Computed properties of In3GaAs2Sb2 (Pmm2)

The starting structure is that of InAs (F-43m), with 1/4 of the In replaced by Ga and 1/2 of the As replaced by Sb in one ordered arrangement.

How was it computed?
VASP relaxed the cell in PBEsol, with PBE PAW potentials (Ga_d, As, In_d, Sb), a 450 eV cutoff, Gaussian smearing of 0.02 eV. A copy was also relaxed with the machine-learned potential PET-MAD-S 1.6.

Computing times, on virtual CPUs of a shared server
Method | k-points | One run
PBEsol (VASP) | 6×3×4 | not given
r2SCAN (GPAW) | 6×3×4 | 5.1 min on 8 CPUs
HSEsol (VASP) | 4×2×3 | not given
PET-MAD-S 1.6 | n/a | under 1 s on 1 CPU
One run is the wall time to compute the 8-atom cell from scratch, at fixed geometry with those k-points, plus any analysis of its bands, orbitals and charges, which differs between methods.

A review of the runs doubts the band gap from HSEsol (VASP), as the step to a band edge, which was taken from another method's bands, may not hold here.

Where are the atoms?
The crystal is orthorhombic (Pmm2). Its primitive cell in JSON:
{"lattice_angstrom": [[4.3741, 0.0, 0.0], [0.0, 8.8101, 0.0], [0.0, 0.0, 6.201]], "species": ["Ga", "As", "As", "In", "In", "In", "Sb", "Sb"], "fractional": [[0.0, 0.0, 0.7365], [0.5, 0.5, 0.4905], [0.5, 0.0, 0.525], [0.0, 0.5, 0.7325], [0.5, 0.7578, 0.2681], [0.5, 0.2422, 0.2681], [0.0, 0.7605, 0.9897], [0.0, 0.2395, 0.9897]]}

In has 2 As at 2.65 to 2.66 and 2 Sb at 2.79 to 2.80 Å; Ga has 2 As at 2.55 and 2 Sb at 2.63 Å.

What does the calculation predict?
Method | Formation energy (eV/atom) | Volume per atom (Å³) | Bulk modulus (GPa)
PBEsol | −0.119 | 29.87 | 50
PET-MAD-S 1.6 | −0.279 | 30.06 | 50

It has no band gap in PBEsol.

What is known of its stability?
At 0 K, PBEsol finds no imaginary vibration at the zone centre.